Computed properties of RhCuAl (P-3m1)

RhCuAl was built from PtCuAl (P-3m1) by replacing Pt by Rh.

How was it computed?
The geometry is from r2SCAN (our DFT code, 500 eV cutoff) under symmetry constraints. Values from the hybrid HSE06 (our DFT code) follow a separate relaxation.

Computing times, on virtual CPUs of a shared AMD EPYC server
Method | k-points | One run
r2SCAN (our DFT code) | 10×10×7 | 35 s on 1 CPU
r2SCAN+SOC (our DFT code) | 10×10×7 | 74 s on 1 CPU
r2SCAN-L (VASP) | 10×10×7 | not given
HSE12 (our DFT code) | 8×8×6 | 35 s on 4 CPUs
HSE06 (our DFT code) | 8×8×6 | 32 s on 4 CPUs
One run is the wall time to compute the 6-atom cell from scratch, at fixed geometry with those k-points, plus any analysis of its bands, orbitals and charges, which differs between methods.

The plasma energy is the unscreened one, from the bands' slopes on the Fermi surface, which was sampled on a fine grid of its own, and not on the k-mesh. It is not the plasmon's energy, which is shifted by transitions between bands. Among metals that have been measured, Drude fits to optical data mostly come within 10% of such values for simple and noble metals. They are up to about 40% lower for transition metals and their compounds, and lower still for strongly correlated ones. The mean over directions is a root mean square. The product ρλ of resistivity and mean free path follows from the Fermi surface alone, which was sampled on a fine grid of its own, and not on the k-mesh. It assumes one mean free path λ for all electrons, and gives neither ρ nor λ by itself. The smaller it is, the less resistivity a thin film's or wire's surfaces add. As a guide to real films it is rough: among metals that have been measured, fits to resistivity against thickness match it for some, and are larger for most, at times tenfold. The mean over directions is a harmonic one. HSE06 tends to make a metal's bands too wide and its moments too large, so a GGA is often nearer to measurement.

Where are the atoms?
data_RhCuAl
_symmetry_space_group_name_H-M 'P-3m1'
_symmetry_Int_Tables_number 164
_cell_length_a 4.199
_cell_length_b 4.199
_cell_length_c 5.065
_cell_angle_alpha 90
_cell_angle_beta 90
_cell_angle_gamma 120
loop_
_atom_site_label
_atom_site_fract_x
_atom_site_fract_y
_atom_site_fract_z
Al1 0.6667 0.3333 0.3125
Cu1 0 0 0
Cu2 0 0 0.5
Rh1 0.3333 0.6667 0.1886

What does the calculation predict?
Formation energy (eV/atom): r2SCAN gives −0.607, HSE06 gives −0.712
Volume per atom (Å³): r2SCAN gives 12.89, HSE06 gives 12.95
Drude plasma energy (mean over directions), in eV: r2SCAN gives 5.71
Resistivity times mean free path, ρλ (mean over directions), in 10⁻¹⁶ Ω m²: r2SCAN gives 9.40

It has no band gap in r2SCAN, and the states at the Fermi level are mainly Rh d and Al p. It has none in HSE12 or HSE06 either.

What is known of its stability?
At 0 K, PBEsol in our DFT code finds it unstable against strain, though HSE06 finds no imaginary vibration at the zone centre.